SrAu4CuGa2 (R-3m)

The starting structure is a calculated one from the Alexandria database (agm004797599).

How was it computed?
r2SCAN: meta-GGA DFT (our DFT code), gave the structure
PBEsol: plane-wave DFT (our DFT code), relaxed for itself
PET-OMat-S: machine-learned potential, relaxed for itself

Computing times, on virtual CPUs of a shared AMD EPYC server
Method | k-points | One run
r2SCAN (our DFT code) | 10×10×10 | 1.7 min on 2 CPUs
r2SCAN (GPAW) | 10×10×10 | not given
PBEsol (our DFT code) | 10×10×10 | 88 s on 1 CPU
HSE06 (our DFT code) | 10×10×10 | 80 s on 16 CPUs
PET-OMat-S | n/a | under 1 s on 1 CPU
One run is the wall time to compute the 8-atom cell from scratch, at fixed geometry with those k-points, plus any analysis of its bands, orbitals and charges, which differs between methods.

The density of states is a broadened average over interpolated bands, and can be 20% or more from the value at the Fermi level itself.

Where are the atoms?
The crystal is trigonal (R-3m). Its primitive cell in extended XYZ format, in Å:
8
Lattice="2.1997 3.8101 0 -2.1997 3.8101 0 0 -2.54 9.3447" pbc="T T T"
Cu 0 2.54 4.672
Ga 0 0 6.758
Ga 0 5.08 2.587
Sr 0 0 0
Au 0 0 3.894
Au 0 5.08 5.451
Au 0 2.54 2.047
Au 0 2.54 7.298

What is known of its stability?
At 0 K, PBEsol finds no imaginary vibration at the zone centre.

What does the calculation predict?
Property | Method and value
Formation energy (eV/atom) | r2SCAN gives −0.358, PBEsol gives −0.343, PET-OMat-S gives −0.357
Volume per atom (Å³) | r2SCAN gives 19.58, PBEsol gives 19.07, PET-OMat-S gives 20.15
Bulk modulus (GPa) | PBEsol gives 84, PET-OMat-S gives 65
Density of states at E_F (states/eV per atom) | r2SCAN gives 0.37, PBEsol gives 0.39
Shear modulus (GPa) | PBEsol gives 25, PET-OMat-S gives 17
Debye temperature from elasticity (K) | PBEsol gives 183, PET-OMat-S gives 151
Highest phonon at Γ (cm⁻¹) | PBEsol gives 191, PET-OMat-S gives 175

It has no band gap in r2SCAN. It has none in HSE06 either.